Relaxed structures: MoRe3S4Te4

Biaxial strain was applied to MoRe3S4Te4 in the (0001) plane. Positive strain is tensile. Indices refer to the conventional cell of the ordered crystal (R3m). On the cubic axes of the simpler crystal in which Mo and Re aren't told apart, (0001) is of the type {111}. The atoms and the rest of the lattice relaxed, so that the only stress is the imposed one.

MoRe3S4Te4 (R3m), -3% biaxial strain in the (0001) plane, relaxed in PBE (VASP):
{"group": "R3m", "cell": {"a": 6.956, "c": 18.367}, "sites": [["Mo", "3a", 0, 0, 0.9057], ["Re", "9b", 0.2019, 0.4039, 0.6989], ["S", "3a", 0, 0, 0.1264], ["S", "9b", 0.177, 0.3539, 0.9584], ["Te", "3a", 0, 0, 0.6267], ["Te", "9b", 0.1688, 0.3376, 0.4564]]}

MoRe3S4Te4 (R3m), -1.5% biaxial strain in the (0001) plane, relaxed in PBE (VASP):
{"group": "R3m", "cell": {"a": 7.063, "c": 18.123}, "sites": [["Mo", "3a", 0, 0, 0.095], ["Re", "9b", 0.0723, 0.5362, 0.6343], ["S", "3a", 0, 0, 0.8728], ["S", "9b", 0.0166, 0.5083, 0.3752], ["Te", "3a", 0, 0, 0.372], ["Te", "9b", 0.0052, 0.5026, 0.8772]]}

MoRe3S4Te4 (R3m), +1.5% biaxial strain in the (0001) plane, relaxed in PBE (VASP):
{"group": "R3m", "cell": {"a": 7.278, "c": 17.694}, "sites": [["Mo", "3a", 0, 0, 0.0963], ["Re", "9b", 0.0756, 0.5378, 0.634], ["S", "3a", 0, 0, 0.8715], ["S", "9b", 0.0082, 0.5041, 0.3754], ["Te", "3a", 0, 0, 0.3702], ["Te", "9b", 0.0079, 0.504, 0.8779]]}

MoRe3S4Te4 (R3m), +3% biaxial strain in the (0001) plane, relaxed in PBE (VASP):
{"group": "R3m", "cell": {"a": 7.386, "c": 17.495}, "sites": [["Mo", "3a", 0, 0, 0.0969], ["Re", "9b", 0.0772, 0.5386, 0.6339], ["S", "3a", 0, 0, 0.8708], ["S", "9b", 0.0039, 0.5019, 0.3755], ["Te", "3a", 0, 0, 0.3696], ["Te", "9b", 0.0094, 0.5047, 0.8782]]}

MoRe3S4Te4 (R3m), +3% biaxial strain in the (0001) plane, other dimensions held, relaxed in PBE (VASP):
{"group": "R3m", "cell": {"a": 7.386, "c": 17.905}, "sites": [["Mo", "3a", 0, 0, 0.0958], ["Re", "9b", 0.0771, 0.5386, 0.6341], ["S", "3a", 0, 0, 0.8733], ["S", "9b", 0.0027, 0.5014, 0.3747], ["Te", "3a", 0, 0, 0.3688], ["Te", "9b", 0.0117, 0.5059, 0.8785]]}
